Monoclinic Zn2PbSb from first principles

This crystal was derived from Zn2PbBi (Cm; itself made from Pd2PbBi by substitution) by replacing Bi by Sb.

How was it computed?
PBE: plane-wave DFT (VASP), gave the structure

Computing times, on virtual CPUs of a shared server
Method | k-points | One run
PBE (VASP) | 10×9×7 | 2.3 min on 1 CPU
One run is the wall time to compute the 4-atom cell from scratch, at fixed geometry with those k-points, plus any analysis of its bands, orbitals and charges, which differs between methods.

A machine-learned potential finds that this structure, once disturbed, distorts and gains at least 10 meV per atom. The density of states is a broadened average over interpolated bands, and can be 20% or more from the value at the Fermi level itself. The Fermi velocity is from interpolated bands, which at times puts it 10 to 20% too low.

What does the calculation predict?
Method | Formation energy (eV/atom) | Volume per atom (Å³) | Density of states at E_F (states/eV per atom) | Mean Fermi velocity (10⁵ m/s)
PBE | 0.110 | 23.31 | 0.40 | 9.4

It has no band gap in PBE.

What is known of its stability?
The machine-learned potential MACE-MPA-0 relaxes the crystal into a higher symmetry, or very nearly so. In PBE it is unstable against its elements.

Where are the atoms?
The crystal is monoclinic (Pm). Its primitive cell in JSON:
{"lattice_angstrom": [[-1.6367, 0.0, -3.8983], [0.0, 4.1695, 0.0], [5.7642, 0.0, 0.068]], "species": ["Zn", "Zn", "Pb", "Sb"], "fractional": [[0.53, 0.0, 0.5427], [0.7024, 0.5, 0.857], [0.2716, 0.0, 0.9921], [0.983, 0.5, 0.4262]]}